Relaxed structures: CdZnTe2

The amount of Ag in CdZnTe2 was varied, by putting it in place of one Cd atom in cells of 32 and 16 atoms. In each cell the atoms and the lattice relaxed.

Ag substituting for Cd in CdZnTe2 (P-4m2), 12.5% Ag, relaxed in LDA (VASP):
{"group": "I-42m", "cell": {"a": 12.271, "c": 12.609}, "sites": [["Ag", "2a", 0, 0, 0], ["Cd", "2b", 0, 0, 0.5], ["Cd", "4c", 0, 0.5, 0], ["Cd", "8i", 0.2468, 0.2468, 0.9987], ["Te", "8i", 0.1207, 0.1207, 0.8664], ["Te", "8i", 0.1259, 0.1259, 0.3655], ["Te", "16j", 0.1243, 0.3738, 0.1351], ["Zn", "16j", 0.0022, 0.2488, 0.75]]}

Ag substituting for Cd in CdZnTe2 (P-4m2), 25% Ag, relaxed in LDA (VASP):
{"group": "I-4m2", "cell": {"a": 8.683, "c": 12.487}, "sites": [["Ag", "2a", 0, 0, 0], ["Cd", "2b", 0, 0, 0.5], ["Cd", "4f", 0, 0.5, 0.0028], ["Te", "8i", 0, 0.2435, 0.1323], ["Te", "8i", 0, 0.2509, 0.6354], ["Zn", "8h", 0.247, 0.253, 0.25]]}
